Relaxed structures: MgSe

Biaxial strain was applied to MgSe in the (100) plane. Positive strain is tensile. The atoms and the rest of the lattice relaxed, so that the only stress is the imposed one.

MgSe (P42/mnm), relaxed in PBEsol+D4 (our DFT code) (doubtful: the cell's symmetry or starting geometry may have kept it from a lower structure):
{"group": "P4_2/mnm", "cell": {"a": 7.082, "c": 4.272}, "sites": [["Mg", "4f", 0.1725, 0.1725, 0], ["Se", "4g", 0.1907, 0.8093, 0]]}

MgSe (P42/mnm), relaxed in GAM (VASP):
{"group": "P4_2/mnm", "cell": {"a": 7.302, "c": 4.301}, "sites": [["Mg", "4f", 0.1729, 0.1729, 0], ["Se", "4g", 0.1872, 0.8128, 0]]}

MgSe (P42/mnm), relaxed in r2SCAN+D3(BJ) (our DFT code) (doubtful: the cell's symmetry or starting geometry may have kept it from a lower structure):
{"group": "P4_2/mnm", "cell": {"a": 7.106, "c": 4.265}, "sites": [["Mg", "4f", 0.172, 0.172, 0], ["Se", "4g", 0.1907, 0.8093, 0]]}

MgSe (P42/mnm), relaxed in rev-vdW-DF2 (CP2K):
{"group": "P4_2/mnm", "cell": {"a": 7.234, "c": 4.343}, "sites": [["Mg", "4f", 0.1766, 0.1766, 0], ["Se", "4g", 0.1872, 0.8128, 0]]}

MgSe (P42/mnm), -0.8% biaxial strain in the (100) plane, relaxed in r2SCAN (our DFT code):
{"group": "Pnnm", "cell": {"a": 7.108, "b": 7.261, "c": 4.236}, "sites": [["Mg", "4g", 0.1669, 0.1761, 0], ["Se", "4g", 0.1979, 0.8204, 0]]}

MgSe (P42/mnm), -0.8% biaxial strain in the (100) plane, relaxed in PBEsol (VASP):
{"group": "Pnnm", "cell": {"a": 7.09, "b": 7.249, "c": 4.237}, "sites": [["Mg", "4g", 0.1668, 0.1771, 0], ["Se", "4g", 0.1985, 0.8214, 0]]}

MgSe (P42/mnm), -0.8% biaxial strain in the (100) plane, relaxed in PBEsol+D4 (our DFT code):
{"group": "Pnnm", "cell": {"a": 7.026, "b": 7.196, "c": 4.238}, "sites": [["Mg", "4g", 0.1616, 0.182, 0], ["Se", "4g", 0.2057, 0.8266, 0]]}

MgSe (P42/mnm), -0.8% biaxial strain in the (100) plane, relaxed in r2SCAN+D3(BJ) (our DFT code):
{"group": "Pnnm", "cell": {"a": 7.049, "b": 7.212, "c": 4.231}, "sites": [["Mg", "4g", 0.1636, 0.1791, 0], ["Se", "4g", 0.2029, 0.8236, 0]]}

MgSe (P42/mnm), +0.8% biaxial strain in the (100) plane, relaxed in r2SCAN (our DFT code) (doubtful: two programs disagree under PBEsol):
{"group": "Pnnm", "cell": {"a": 7.054, "b": 7.222, "c": 4.305}, "sites": [["Mg", "4g", 0.1682, 0.1761, 0], ["Se", "4g", 0.1997, 0.8182, 0]]}

MgSe (P42/mnm), +0.8% biaxial strain in the (100) plane, relaxed in PBEsol (VASP) (doubtful: two programs disagree under PBEsol):
{"group": "Pnnm", "cell": {"a": 7.028, "b": 7.204, "c": 4.306}, "sites": [["Mg", "4g", 0.1701, 0.1754, 0], ["Se", "4g", 0.1986, 0.8172, 0]]}

MgSe (P42/mnm), +0.8% biaxial strain in the (100) plane, relaxed in PBEsol+D4 (our DFT code):
{"group": "Pnnm", "cell": {"a": 6.743, "b": 7.139, "c": 4.306}, "sites": [["Mg", "4g", 0.1474, 0.1955, 0], ["Se", "4g", 0.2323, 0.845, 0]]}

MgSe (P42/mnm), +0.8% biaxial strain in the (100) plane, relaxed in GAM (VASP):
{"group": "Pnnm", "cell": {"a": 7.233, "b": 7.36, "c": 4.336}, "sites": [["Mg", "4g", 0.1738, 0.1726, 0], ["Se", "4g", 0.1901, 0.8145, 0]]}

MgSe (P42/mnm), +0.8% biaxial strain in the (100) plane, relaxed in r2SCAN+D3(BJ) (our DFT code):
{"group": "Pnnm", "cell": {"a": 6.92, "b": 7.162, "c": 4.299}, "sites": [["Mg", "4g", 0.1601, 0.1839, 0], ["Se", "4g", 0.2127, 0.828, 0]]}

MgSe (P42/mnm), +1.6% biaxial strain in the (100) plane, relaxed in r2SCAN (our DFT code):
{"group": "Pnnm", "cell": {"a": 6.933, "b": 7.28, "c": 4.339}, "sites": [["Mg", "4g", 0.1649, 0.1799, 0], ["Se", "4g", 0.2097, 0.8257, 0]]}

MgSe (P42/mnm), +1.6% biaxial strain in the (100) plane, relaxed in PBEsol (VASP):
{"group": "Pnnm", "cell": {"a": 6.84, "b": 7.261, "c": 4.34}, "sites": [["Mg", "4g", 0.1608, 0.1845, 0], ["Se", "4g", 0.2179, 0.8322, 0]]}

MgSe (P42/mnm), +1.6% biaxial strain in the (100) plane, relaxed in PBEsol+D4 (our DFT code):
{"group": "Pnnm", "cell": {"a": 6.652, "b": 7.196, "c": 4.34}, "sites": [["Mg", "4g", 0.1527, 0.192, 0], ["Se", "4g", 0.2335, 0.8429, 0]]}

MgSe (P42/mnm), +1.6% biaxial strain in the (100) plane, relaxed in GAM (VASP):
{"group": "Pnnm", "cell": {"a": 7.115, "b": 7.418, "c": 4.37}, "sites": [["Mg", "4g", 0.1644, 0.1799, 0], ["Se", "4g", 0.2046, 0.8254, 0]]}

MgSe (P42/mnm), +1.6% biaxial strain in the (100) plane, relaxed in r2SCAN+D3(BJ) (our DFT code):
{"group": "Pnnm", "cell": {"a": 6.799, "b": 7.219, "c": 4.333}, "sites": [["Mg", "4g", 0.1589, 0.1857, 0], ["Se", "4g", 0.2209, 0.8333, 0]]}

MgSe (P42/mnm), +1.6% biaxial strain in the (100) plane, other dimensions held, relaxed in r2SCAN (our DFT code):
{"group": "Pnnm", "cell": {"a": 7.165, "b": 7.28, "c": 4.339}, "sites": [["Mg", "4g", 0.1709, 0.1738, 0], ["Se", "4g", 0.1941, 0.8147, 0]]}

MgSe (P42/mnm), +1.6% biaxial strain in the (100) plane, other dimensions held, relaxed in PBEsol (VASP):
{"group": "Pnnm", "cell": {"a": 7.147, "b": 7.261, "c": 4.34}, "sites": [["Mg", "4g", 0.1712, 0.1743, 0], ["Se", "4g", 0.1941, 0.8151, 0]]}

MgSe (P42/mnm), +1.6% biaxial strain in the (100) plane, other dimensions held, relaxed in PBEsol+D4 (our DFT code):
{"group": "Pnnm", "cell": {"a": 7.082, "b": 7.196, "c": 4.34}, "sites": [["Mg", "4g", 0.1705, 0.1754, 0], ["Se", "4g", 0.1964, 0.8149, 0]]}

MgSe (P42/mnm), +1.6% biaxial strain in the (100) plane, other dimensions held, relaxed in GAM (VASP):
{"group": "Pnnm", "cell": {"a": 7.302, "b": 7.418, "c": 4.37}, "sites": [["Mg", "4g", 0.1735, 0.1727, 0], ["Se", "4g", 0.1896, 0.8147, 0]]}

MgSe (P42/mnm), +1.6% biaxial strain in the (100) plane, other dimensions held, relaxed in r2SCAN+D3(BJ) (our DFT code):
{"group": "Pnnm", "cell": {"a": 7.105, "b": 7.219, "c": 4.333}, "sites": [["Mg", "4g", 0.1702, 0.1746, 0], ["Se", "4g", 0.1962, 0.8148, 0]]}

MgSe (P42/mnm), +1.6% biaxial strain in the (100) plane, other dimensions held, relaxed in rev-vdW-DF2 (CP2K):
{"group": "Pnnm", "cell": {"a": 7.251, "b": 7.367, "c": 4.398}, "sites": [["Mg", "4g", 0.1721, 0.1819, 0], ["Se", "4g", 0.1944, 0.8211, 0]]}
